Computed properties of NiGa4 (I4/mmm)

This crystal was built from AuGa4 (Aea2; itself made from AuSn4 by substitution) by replacing Au by Ni.

Method
PBEsol: plane-wave DFT (GPAW), gave the structure
PET-OMat-S: machine-learned potential, relaxed for itself
PBE: plane-wave DFT (our DFT code), relaxed for itself

Computing times, on virtual CPUs of a shared Intel Xeon (Granite Rapids) server
Method | k-points | One run
PBEsol (GPAW) | 6×7×7 | not given
PBE (our DFT code) | 6×7×7 | 56 s on 1 CPU
r2SCAN (our DFT code) | 6×7×7 | 2.7 min on 1 CPU
PET-OMat-S | n/a | under 1 s on 1 CPU
One run is the wall time to compute the 10-atom cell from scratch, at fixed geometry with those k-points, plus any analysis of its bands, orbitals and charges, which differs between methods.

The density of states is a broadened average over interpolated bands, and can be 20% or more from the value at the Fermi level itself. The properties listed below are for a state with no moment on Ni.

Properties
Formation energy (eV/atom): PBEsol gives −0.187, PET-OMat-S gives −0.152, PBE gives −0.162
Volume per atom (Å³): PBEsol gives 16.66, PET-OMat-S gives 17.43, PBE gives 17.44
Density of states within 0.4 eV of E_F (states/eV per atom): PBEsol gives 0.42, PBE gives 0.44

It has no band gap in PBEsol, and the states at the Fermi level are mainly Ga p and Ni d.

Stability
At 0 K, PET-OMat-S finds almost no stiffness against one strain.

Structure
The crystal is tetragonal (I4/mmm). Its 10-atom cell in extended XYZ format, in Å:
10
Lattice="5.5212 0 0 0 2.7606 5.4637 0 -2.7606 5.4637" pbc="T T T"
Ga 1.38 -1.38 6.81
Ga 4.141 1.38 6.81
Ga 1.38 1.38 6.81
Ga 4.141 -1.38 6.81
Ga 1.38 -1.38 3.942
Ga 4.141 1.38 3.942
Ga 1.38 1.38 3.942
Ga 4.141 -1.38 3.942
Ni 0 0 10.84
Ni 2.761 0 5.376